Relaxed structures: NaNdO2

Hydrostatic pressure was applied to NaNdO2. The atoms and the lattice relaxed at each pressure.

NaNdO2 (R-3m), spin-polarized, relaxed in PBEsol (VASP):
{"group": "R-3m", "cell": {"a": 3.504, "c": 16.573}, "sites": [["Na", "3a", 0, 0, 0], ["Nd", "3b", 0, 0, 0.5], ["O", "6c", 0, 0, 0.2386]]}

NaNdO2 (R-3m), at 3 GPa, spin-polarized, relaxed in PBEsol (VASP):
{"group": "R-3m", "cell": {"a": 3.476, "c": 16.2}, "sites": [["Na", "3a", 0, 0, 0], ["Nd", "3b", 0, 0, 0.5], ["O", "6c", 0, 0, 0.2402]]}

NaNdO2 (R-3m), at 6 GPa, spin-polarized, relaxed in PBEsol (VASP):
{"group": "R-3m", "cell": {"a": 3.464, "c": 15.807}, "sites": [["Na", "3a", 0, 0, 0], ["Nd", "3b", 0, 0, 0.5], ["O", "6c", 0, 0, 0.2416]]}

NaNdO2 (R-3m), at 9 GPa, spin-polarized, relaxed in PBEsol (VASP):
{"group": "R-3m", "cell": {"a": 3.427, "c": 15.637}, "sites": [["Na", "3a", 0, 0, 0], ["Nd", "3b", 0, 0, 0.5], ["O", "6c", 0, 0, 0.2432]]}
